Relaxed structures: MgO

The amount of N in MgO was varied, by putting it in place of one O atom in cells of 72, 48 and 32 atoms. In each cell the atoms and the lattice relaxed.

N substituting for O in MgO (P63mc), 2.78% N, spin-polarized, relaxed in r2SCAN:
{"group": "P3m1", "cell": {"a": 9.905, "c": 10.018}, "sites": [["Mg", "1a", 0, 0, 0.5027], ["Mg", "1a", 0, 0, 0.9993], ["Mg", "1b", "1/3", "2/3", 0.4982], ["Mg", "1b", "1/3", "2/3", 0.9977], ["Mg", "1c", "2/3", "1/3", 0.4973], ["Mg", "1c", "2/3", "1/3", 0.999], ["Mg", "3d", 0.1113, 0.5556, 0.7484], ["Mg", "3d", 0.1113, 0.2227, 0.7491], ["Mg", "3d", 0.1116, 0.5558, 0.2474], ["Mg", "3d", 0.1153, 0.2307, 0.2481], ["Mg", "3d", 0.4439, 0.2219, 0.2486], ["Mg", "3d", 0.4448, 0.2224, 0.748], ["Mg", "6e", 0.334, 0.0005, 0.9978], ["Mg", "6e", 0.334, 0.0001, 0.4982], ["N", "1a", 0, 0, 0.2918], ["O", "1a", 0, 0, 0.7996], ["O", "1b", "1/3", "2/3", 0.2993], ["O", "1b", "1/3", "2/3", 0.7997], ["O", "1c", "2/3", "1/3", 0.2991], ["O", "1c", "2/3", "1/3", 0.8002], ["O", "3d", 0.1112, 0.2223, 0.5499], ["O", "3d", 0.1113, 0.5556, 0.0488], ["O", "3d", 0.1115, 0.5557, 0.5504], ["O", "3d", 0.1117, 0.2233, 0.0488], ["O", "3d", 0.4443, 0.2222, 0.0497], ["O", "3d", 0.4446, 0.2223, 0.5495], ["O", "6e", 0.0003, 0.3364, 0.3001], ["O", "6e", 0.3335, 0.0002, 0.7994]]}

N substituting for O in MgO (P63mc), 2.78% N, spin-polarized, relaxed in PBE:
{"group": "P3m1", "cell": {"a": 9.981, "c": 10.2}, "sites": [["Mg", "1a", 0, 0, 0.5011], ["Mg", "1a", 0, 0, 0.9994], ["Mg", "1b", "1/3", "2/3", 0.4973], ["Mg", "1b", "1/3", "2/3", 0.9969], ["Mg", "1c", "2/3", "1/3", 0.4965], ["Mg", "1c", "2/3", "1/3", 0.9981], ["Mg", "3d", 0.1112, 0.2224, 0.7484], ["Mg", "3d", 0.1113, 0.5556, 0.7476], ["Mg", "3d", 0.1115, 0.5558, 0.2467], ["Mg", "3d", 0.1151, 0.2302, 0.2475], ["Mg", "3d", 0.4438, 0.2219, 0.2478], ["Mg", "3d", 0.4448, 0.2224, 0.7472], ["Mg", "6e", 0.334, 0.0002, 0.4973], ["Mg", "6e", 0.334, 0.0005, 0.997], ["N", "1a", 0, 0, 0.292], ["O", "1a", 0, 0, 0.801], ["O", "1b", "1/3", "2/3", 0.3001], ["O", "1b", "1/3", "2/3", 0.8005], ["O", "1c", "2/3", "1/3", 0.2999], ["O", "1c", "2/3", "1/3", 0.8009], ["O", "3d", 0.1111, 0.2222, 0.5506], ["O", "3d", 0.1113, 0.5556, 0.0497], ["O", "3d", 0.1114, 0.5557, 0.5511], ["O", "3d", 0.1117, 0.2235, 0.0496], ["O", "3d", 0.4444, 0.2222, 0.0505], ["O", "3d", 0.4446, 0.2223, 0.5504], ["O", "6e", 0.0003, 0.3364, 0.3009], ["O", "6e", 0.3335, 0.0002, 0.8002]]}

N substituting for O in MgO (P63mc), 4.17% N, spin-polarized, relaxed in r2SCAN:
{"group": "R3", "cell": {"a": 11.462, "c": 14.979}, "sites": [["Mg", "3a", 0, 0, 0.1656], ["Mg", "3a", 0, 0, 0.502], ["Mg", "3a", 0, 0, 0.8319], ["Mg", "9b", 0.0001, 0.6677, 0.0009], ["Mg", "9b", 0.0002, 0.1738, 0.0004], ["Mg", "9b", 0.0012, 0.501, 0.1679], ["Mg", "9b", 0.0017, 0.1659, 0.3341], ["Mg", "9b", 0.1667, 0.8327, 0.1677], ["Mg", "9b", 0.1667, 0.8329, 0.8344], ["Mg", "9b", 0.1671, 0.0019, 0.6681], ["N", "3a", 0, 0, 0.9724], ["O", "3a", 0, 0, 0.2987], ["O", "3a", 0, 0, 0.6352], ["O", "9b", 0, 0.6666, 0.4672], ["O", "9b", 0.0006, 0.168, 0.1333], ["O", "9b", 0.0042, 0.5017, 0.3005], ["O", "9b", 0.1659, 0.8326, 0.3006], ["O", "9b", 0.1659, 0, 0.4671], ["O", "9b", 0.1668, 0.4995, 0.468], ["O", "9b", 0.1684, 0.3375, 0.9668]]}

N substituting for O in MgO (P63mc), 4.17% N, spin-polarized, relaxed in PBE:
{"group": "R3", "cell": {"a": 11.543, "c": 15.271}, "sites": [["Mg", "3a", 0, 0, 0.3357], ["Mg", "3a", 0, 0, 0.6665], ["Mg", "3a", 0, 0, 0.9992], ["Mg", "9b", 0.0001, 0.6677, 0.8349], ["Mg", "9b", 0.0002, 0.1734, 0.8344], ["Mg", "9b", 0.0012, 0.5009, 0.0019], ["Mg", "9b", 0.0017, 0.1659, 0.1679], ["Mg", "9b", 0.1665, 0.8328, 0.6685], ["Mg", "9b", 0.1668, 0.8326, 0.0016], ["Mg", "9b", 0.167, 0.0019, 0.502], ["N", "3a", 0, 0, 0.8058], ["O", "3a", 0, 0, 0.1312], ["O", "3a", 0, 0, 0.4675], ["O", "9b", 0, 0.6668, 0.6332], ["O", "9b", 0.0001, 0.166, 0.2996], ["O", "9b", 0.0005, 0.1682, 0.9662], ["O", "9b", 0.0043, 0.5017, 0.1332], ["O", "9b", 0.1659, 0.8325, 0.1333], ["O", "9b", 0.1669, 0.4997, 0.3008], ["O", "9b", 0.1684, 0.3375, 0.7995]]}

N substituting for O in MgO (P63mc), 6.25% N, spin-polarized, relaxed in r2SCAN:
32
Lattice="4.9926 2.8825 -4.9653 -4.9756 -2.8727 -4.943 -3.3323 5.752 4.9541" pbc="T T T"
Mg -1.657 0.963 -7.435
Mg 1.66 0.966 -7.433
O -3.311 -1.911 -5.435
O -1.641 0.971 -5.429
O 0.008 3.848 -5.434
Mg 0.023 1.932 -4.991
Mg -1.658 4.807 -4.952
Mg -1.648 -0.952 -4.949
Mg -3.31 1.927 -4.949
O -3.35 1.913 -2.957
O -1.67 4.825 -2.966
O 1.679 4.835 -2.957
O -4.985 -0.959 -2.946
N -0.007 1.915 -2.883
O -4.943 4.794 -2.946
Mg -4.988 0.951 -2.467
Mg -3.296 3.828 -2.47
Mg 0.004 3.913 -2.488
Mg -1.724 0.924 -2.449
O -1.68 0.949 -0.452
O -3.32 3.839 -0.478
O 0.004 3.839 -0.492
O -1.657 6.713 -0.479
O 1.663 6.718 -0.489
Mg -3.326 1.93 0.022
Mg -0.005 1.916 -0.009
Mg -1.66 4.791 0.002
Mg 0.007 7.668 0.011
O -5.012 4.772 1.997
O -1.65 4.772 1.988
Mg -3.327 3.862 2.484
Mg -1.603 6.677 2.466

N substituting for O in MgO (P63mc), 6.25% N, spin-polarized, relaxed in PBE:
32
Lattice="5.0138 2.8947 -5.0742 -5.0116 -2.8934 -5.0713 -3.3429 5.7875 5.0727" pbc="T T T"
Mg -1.678 0.96 -7.601
Mg 1.655 0.965 -7.594
O -1.668 0.966 -5.578
O 1.67 0.966 -5.573
O 0.001 3.857 -5.573
Mg -3.34 1.935 -5.051
Mg 0.001 1.93 -5.085
Mg -1.674 4.824 -5.049
O -5.02 -0.969 -3.047
O -3.375 1.922 -3.044
N 0 1.929 -2.955
O -4.971 4.82 -3.041
O -1.68 4.848 -3.047
O 1.688 4.862 -3.043
Mg -5.021 0.95 -2.519
Mg -1.731 0.93 -2.514
Mg -3.317 3.848 -2.516
Mg 0.006 3.932 -2.523
O -1.683 0.957 -0.496
O -6.676 3.856 -0.506
O -3.339 3.86 -0.506
O 0.001 3.867 -0.508
O 1.673 6.755 -0.508
Mg -3.343 1.937 0.029
Mg -0.001 1.929 -0.002
Mg -5.008 4.822 0.021
Mg -1.673 4.82 0.024
Mg 0.006 7.712 0.027
O -5.037 4.798 2.029
O -1.655 4.803 2.026
Mg -1.606 6.721 2.55
Mg -3.34 3.885 2.557
